Relaxed structures: Li2SbNbO6

A uniaxial stress strained Li2SbNbO6 along [0001]. Positive strain is tensile. Indices refer to the conventional cell of the ordered crystal (R-3). The atoms and the rest of the lattice relaxed, so that the only stress is the imposed one.

Li2SbNbO6 (R-3), -0.75% uniaxial strain along [0001], relaxed in PBEsol (VASP):
{"group": "R-3", "cell": {"a": 5.163, "c": 13.627}, "sites": [["Li", "6c", 0, 0, 0.2226], ["Nb", "3b", 0, 0, 0.5], ["O", "18f", 0.0051, 0.3783, 0.7528], ["Sb", "3a", 0, 0, 0]]}

Li2SbNbO6 (R-3), -0.75% uniaxial strain along [0001], relaxed in PBE (SIESTA):
{"group": "R-3", "cell": {"a": 5.249, "c": 13.847}, "sites": [["Li", "6c", 0, 0, 0.2233], ["Nb", "3b", 0, 0, 0.5], ["O", "18f", 0.003, 0.6272, 0.7537], ["Sb", "3a", 0, 0, 0]]}

Li2SbNbO6 (R-3), +0.75% uniaxial strain along [0001], relaxed in PBEsol (VASP):
{"group": "R-3", "cell": {"a": 5.138, "c": 13.833}, "sites": [["Li", "6c", 0, 0, 0.2189], ["Nb", "3b", 0, 0, 0.5], ["O", "18f", 0.0058, 0.3788, 0.7532], ["Sb", "3a", 0, 0, 0]]}

Li2SbNbO6 (R-3), +0.75% uniaxial strain along [0001], relaxed in PBE (SIESTA):
{"group": "R-3", "cell": {"a": 5.225, "c": 14.057}, "sites": [["Li", "6c", 0, 0, 0.2186], ["Nb", "3b", 0, 0, 0.5], ["O", "18f", 0.004, 0.6274, 0.7542], ["Sb", "3a", 0, 0, 0]]}

Li2SbNbO6 (R-3), +1.5% uniaxial strain along [0001], relaxed in PBEsol (VASP):
{"group": "R-3", "cell": {"a": 5.125, "c": 13.936}, "sites": [["Li", "6c", 0, 0, 0.2173], ["Nb", "3b", 0, 0, 0.5], ["O", "18f", 0.0061, 0.6271, 0.7533], ["Sb", "3a", 0, 0, 0]]}

Li2SbNbO6 (R-3), +1.5% uniaxial strain along [0001], relaxed in PBE (SIESTA):
{"group": "R-3", "cell": {"a": 5.214, "c": 14.161}, "sites": [["Li", "6c", 0, 0, 0.2173], ["Nb", "3b", 0, 0, 0.5], ["O", "18f", 0.0042, 0.6274, 0.7544], ["Sb", "3a", 0, 0, 0]]}

Li2SbNbO6 (R-3), +1.5% uniaxial strain along [0001], other dimensions held, relaxed in PBEsol (VASP):
{"group": "R-3", "cell": {"a": 5.15, "c": 13.936}, "sites": [["Li", "6c", 0, 0, 0.2184], ["Nb", "3b", 0, 0, 0.5], ["O", "18f", 0.0059, 0.6252, 0.7533], ["Sb", "3a", 0, 0, 0]]}

Li2SbNbO6 (R-3), +1.5% uniaxial strain along [0001], other dimensions held, relaxed in PBE (SIESTA):
{"group": "R-3", "cell": {"a": 5.236, "c": 14.161}, "sites": [["Li", "6c", 0, 0, 0.2177], ["Nb", "3b", 0, 0, 0.5], ["O", "18f", 0.0042, 0.3782, 0.7544], ["Sb", "3a", 0, 0, 0]]}
